Crystal record: Zn4TiGeO8 (P3m1)

Zn4TiGeO8 was built from Mg2SiO4 (P-3m1) by replacing 50% of the Si by Ge in an ordered pattern, then replacing Si by Ti, then replacing Mg by Zn.

HSE06: hybrid DFT (our DFT code), gave the structure
r2SCAN: meta-GGA DFT (our DFT code), relaxed for itself
SevenNet-0: machine-learned potential, relaxed for itself

Computing times, on virtual CPUs of a shared AMD EPYC server
Method | k-points | One run
HSE06 (our DFT code) | 5×5×5 | 56 s on 4 CPUs
r2SCAN (our DFT code) | 5×5×5 | 56 s on 1 CPU
Hartree-Fock (our DFT code) | 3×3×3 | 1.8 min on 1 CPU
HSE06+BSE (VASP) | 5×5×5 | not given
SevenNet-0 | n/a | under 1 s on 1 CPU
One run is the wall time to compute the 14-atom cell from scratch, at fixed geometry with those k-points, plus any analysis of its bands, orbitals and charges, which differs between methods. Semilocal runs correct the energies, forces and stresses of Hartree-Fock (our DFT code) for a coarse k-mesh, and a single run's time leaves them out. The time of a method with +BSE in its name includes its semilocal bands and screening, but not the run whose gap it borrows.

A machine-learned potential finds that this structure, once disturbed, distorts and gains at least 12 meV per atom.

Property | Method and value
Band gap (eV) | HSE06 gives 3.98, r2SCAN gives 2.84
Formation energy (eV/atom) | HSE06 gives −1.812, r2SCAN gives −1.913, SevenNet-0 gives −1.743
Volume per atom (Å³) | HSE06 gives 11.41, r2SCAN gives 11.29, SevenNet-0 gives 11.83
Harmonic-mean electron mass (m_e) | r2SCAN gives 0.370

In HSE06 the gap is direct. Hartree-Fock typically makes a semiconductor's gap 5.9 eV too wide. Hartree-Fock in our DFT code disagrees on the band gap, giving 12.88 eV. Excitons were added by the Bethe-Salpeter equation (HSE06+BSE, in VASP), on r2SCAN bands moved rigidly to the gap of HSE06. The equation's k-mesh and limited bands can put its refractive index 5% off, or 10% near the absorption edge. HSE06's gap is often 1 to 3 eV too narrow in a wide-gap crystal, and about 1 eV in a thin film, which puts the excitons too low by as much, and an index up to 15% too high. In HSE06+BSE, the mean refractive index at 589 nm is 2.02.

At 0 K, HSE06 finds it unstable, with imaginary vibration at the zone centre (down to 56i cm⁻¹).

The crystal is trigonal (P3m1). Its primitive cell in fractional coordinates:
a, b, c = 6.053, 6.053, 5.034 Å; α, β, γ = 90°, 90°, 120°
O 0.3333 0.6667 0.7139
O 0.6667 0.3333 0.3025
O 0.1828 0.8172 0.222
O 0.8211 0.1789 0.7758
O 0.1828 0.3657 0.222
O 0.8211 0.6422 0.7758
O 0.6343 0.8172 0.222
O 0.3578 0.1789 0.7758
Zn 0 0 0.9934
Zn 0.4999 0.9998 0.4996
Zn 0.0002 0.5001 0.4996
Zn 0.4999 0.5001 0.4996
Ge 0.3333 0.6667 0.0615
Ti 0.6667 0.3333 0.9366